Relaxed structures: Zn3InGaO6

The amount of F in Zn3InGaO6 was varied, by putting it in place of one O atom (site 5 of 6) in cells of 33 and 11 atoms. In each cell the atoms and the lattice relaxed.

F substituting for O (site 5 of 6) in Zn3InGaO6 (R3m), 5.56% F, relaxed in PBEsol (Quantum ESPRESSO):
33
Lattice="-4.9728 -2.8717 -0.0006 -4.9723 2.8708 -0.0012 1.655 -0.9555 -13.8064" pbc="T T T"
O -6.633 0.001 -12.712
O -0.003 0.001 -12.711
F -3.317 0.001 -12.582
Zn -6.631 0 -10.723
Zn -0.001 0.001 -10.722
Zn -3.316 0 -10.47
O -4.992 -0.967 -10.123
O -1.64 -0.968 -10.123
O -8.289 -0.936 -10.123
O -3.316 0 -8.182
O -4.974 -2.87 -8.126
Ga -4.987 -0.963 -8.115
Ga -1.646 -0.964 -8.115
Ga -8.29 -0.943 -8.116
O -6.632 0 -8.127
O -4.966 -0.95 -6.145
O -1.664 -0.953 -6.145
O -3.318 1.905 -6.145
Zn -4.974 -2.868 -5.562
Zn -6.634 -0.001 -5.563
Zn -3.314 -0.001 -5.545
O -4.974 -2.859 -3.575
O -6.642 -0.006 -3.576
O -3.305 -0.006 -3.562
Zn -1.643 -0.966 -3.029
Zn -4.975 -0.943 -3.03
Zn -3.329 1.909 -3.03
O -1.587 -0.998 -1.021
O -4.973 -0.877 -1.021
O -3.385 1.874 -1.021
In -4.973 -2.793 -0.028
In -6.699 -0.04 -0.029
In -3.247 -0.04 -0.029

F substituting for O (site 5 of 6) in Zn3InGaO6 (R3m), 16.7% F, relaxed in PBEsol (Quantum ESPRESSO):
11
Lattice="-3.3359 0 0 1.6679 -2.8889 0 1.6679 0.963 14.1194" pbc="T T T"
F 0 -1.926 1.344
Zn 0 -1.926 3.392
O 0 0 3.854
O 0 -1.926 5.819
Ga 0 0 5.867
O 0 0 7.829
Zn 0 -1.926 8.409
O 0 -1.926 10.39
Zn 0 0 10.932
O 0 0 12.947
In 0 -1.926 13.932
